Relaxed structures: Hf2ZrS5Se

The amount of V in Hf2ZrS5Se was varied, by putting it in place of one Hf atom (next to 3 S and 3 Se) in cells of 36 and 18 atoms. In each cell the atoms and the lattice relaxed.

V substituting for Hf (next to 3 S and 3 Se) in Hf2ZrS5Se (P3m1), 12.5% V, spin-polarized, relaxed in r2SCAN+D3(BJ) (VASP):
{"group": "P3m1", "cell": {"a": 7.269, "c": 17.723}, "sites": [["Hf", "1a", 0, 0, 0.3331], ["Hf", "3d", 0, 0.5, 0.3334], ["Hf", "3d", 0.0007, 0.5003, 0.6586], ["S", "1b", "1/3", "2/3", 0.0845], ["S", "1b", "1/3", "2/3", 0.4142], ["S", "1c", "2/3", "1/3", 0.253], ["S", "1c", "2/3", "1/3", 0.5804], ["S", "1c", "2/3", "1/3", 0.9198], ["S", "3d", 0.1606, 0.3212, 0.5842], ["S", "3d", 0.1664, 0.3329, 0.9203], ["S", "3d", 0.1668, 0.3337, 0.2529], ["S", "3d", 0.333, 0.1665, 0.4137], ["S", "3d", 0.3338, 0.1669, 0.0847], ["Se", "1b", "1/3", "2/3", 0.7515], ["Se", "3d", 0.3245, 0.1622, 0.7494], ["V", "1a", 0, 0, 0.6619], ["Zr", "1a", 0, 0, 0.0028], ["Zr", "3d", 0, 0.5, 0.0023]]}

V substituting for Hf (next to 3 S and 3 Se) in Hf2ZrS5Se (P3m1), 12.5% V, spin-polarized, relaxed in PBE+D3(BJ) (VASP):
{"group": "P3m1", "cell": {"a": 7.212, "c": 17.327}, "sites": [["Hf", "1a", 0, 0, 0.3326], ["Hf", "3d", 0, 0.5, 0.3333], ["Hf", "3d", 0.0024, 0.5012, 0.658], ["S", "1b", "1/3", "2/3", 0.0866], ["S", "1b", "1/3", "2/3", 0.4173], ["S", "1c", "2/3", "1/3", 0.2497], ["S", "1c", "2/3", "1/3", 0.5774], ["S", "1c", "2/3", "1/3", 0.9162], ["S", "3d", 0.1576, 0.3151, 0.5823], ["S", "3d", 0.1662, 0.3324, 0.9168], ["S", "3d", 0.167, 0.334, 0.2494], ["S", "3d", 0.3326, 0.1663, 0.4166], ["S", "3d", 0.3341, 0.1671, 0.0869], ["Se", "1b", "1/3", "2/3", 0.7549], ["Se", "3d", 0.3241, 0.1621, 0.7534], ["V", "1a", 0, 0, 0.6675], ["Zr", "1a", 0, 0, 0.0026], ["Zr", "3d", 0, 0.5, 0.0016]]}
